Relaxed structures: La2RhAgBi4

One point defect at a time was put into La2RhAgBi4: La-on-Ag antisite; Bi vacancy (site 1 of 3). The perfect cell has 32 atoms. Its lattice was held, and the atoms relaxed.

La2RhAgBi4 (P-4m2), relaxed in r2SCAN (VASP):
{"group": "P-4m2", "cell": {"a": 4.686, "c": 10.132}, "sites": [["Ag", "1b", 0.5, 0.5, 0], ["Bi", "1c", 0.5, 0.5, 0.5], ["Bi", "1d", 0, 0, 0.5], ["Bi", "2g", 0, 0.5, 0.845], ["La", "2g", 0, 0.5, 0.2397], ["Rh", "1a", 0, 0, 0]]}

La2RhAgBi4 (P-4m2), relaxed in PBEsol (VASP):
{"group": "P-4m2", "cell": {"a": 4.637, "c": 9.868}, "sites": [["Ag", "1b", 0.5, 0.5, 0], ["Bi", "1c", 0.5, 0.5, 0.5], ["Bi", "1d", 0, 0, 0.5], ["Bi", "2g", 0, 0.5, 0.8372], ["La", "2g", 0, 0.5, 0.236], ["Rh", "1a", 0, 0, 0]]}

A neutral La-on-Ag antisite in La2RhAgBi4 (P-4m2), 32-atom cell, relaxed in r2SCAN (VASP) (doubtful: the cell's symmetry or starting geometry may have kept it from a lower structure):
{"group": "I-4m2", "cell": {"a": 9.372, "c": 20.264}, "sites": [["Ag", "2b", 0, 0, 0.5], ["Ag", "4f", 0, 0.5, 0.0002], ["Bi", "2c", 0, 0.5, 0.25], ["Bi", "2d", 0, 0.5, 0.75], ["Bi", "4e", 0, 0, 0.2527], ["Bi", "8h", 0.2489, 0.2511, 0.25], ["Bi", "8i", 0, 0.2524, 0.5749], ["Bi", "8i", 0, 0.2656, 0.0901], ["La", "2a", 0, 0, 0], ["La", "8i", 0, 0.2459, 0.3809], ["La", "8i", 0, 0.2541, 0.8758], ["Rh", "8g", 0.2364, 0.2364, 0]]}

A neutral La-on-Ag antisite in La2RhAgBi4 (P-4m2), 32-atom cell, relaxed in PBEsol (VASP) (doubtful: the cell's symmetry or starting geometry may have kept it from a lower structure):
{"group": "I-4m2", "cell": {"a": 9.274, "c": 19.736}, "sites": [["Ag", "2b", 0, 0, 0.5], ["Ag", "4f", 0, 0.5, 0.0003], ["Bi", "2c", 0, 0.5, 0.25], ["Bi", "2d", 0, 0.5, 0.75], ["Bi", "4e", 0, 0, 0.2525], ["Bi", "8h", 0.2491, 0.2509, 0.25], ["Bi", "8i", 0, 0.2524, 0.5788], ["Bi", "8i", 0, 0.2653, 0.0934], ["La", "2a", 0, 0, 0], ["La", "8i", 0, 0.245, 0.3826], ["La", "8i", 0, 0.2519, 0.8784], ["Rh", "8g", 0.2379, 0.2379, 0]]}

A neutral Bi vacancy (site 1 of 3) in La2RhAgBi4 (P-4m2), 32-atom cell, relaxed in r2SCAN (VASP) (doubtful: the cell's symmetry or starting geometry may have kept it from a lower structure):
{"group": "I-4m2", "cell": {"a": 9.372, "c": 20.264}, "sites": [["Ag", "2a", 0, 0, 0], ["Ag", "2b", 0, 0, 0.5], ["Ag", "4f", 0, 0.5, 0.0004], ["Bi", "2d", 0, 0.5, 0.75], ["Bi", "4e", 0, 0, 0.2498], ["Bi", "8h", 0.248, 0.252, 0.25], ["Bi", "8i", 0, 0.2505, 0.5773], ["Bi", "8i", 0, 0.2522, 0.0799], ["La", "8i", 0, 0.2458, 0.3807], ["La", "8i", 0, 0.2497, 0.8801], ["Rh", "8g", 0.2494, 0.2494, 0]]}

A neutral Bi vacancy (site 1 of 3) in La2RhAgBi4 (P-4m2), 32-atom cell, relaxed in PBEsol (VASP) (doubtful: the cell's symmetry or starting geometry may have kept it from a lower structure):
{"group": "I-4m2", "cell": {"a": 9.274, "c": 19.736}, "sites": [["Ag", "2a", 0, 0, 0], ["Ag", "2b", 0, 0, 0.5], ["Ag", "4f", 0, 0.5, 0.0002], ["Bi", "2d", 0, 0.5, 0.75], ["Bi", "4e", 0, 0, 0.2497], ["Bi", "8h", 0.2476, 0.2524, 0.25], ["Bi", "8i", 0, 0.2503, 0.5817], ["Bi", "8i", 0, 0.2517, 0.0833], ["La", "8i", 0, 0.247, 0.3825], ["La", "8i", 0, 0.2503, 0.8822], ["Rh", "8g", 0.2497, 0.2497, 0.5]]}
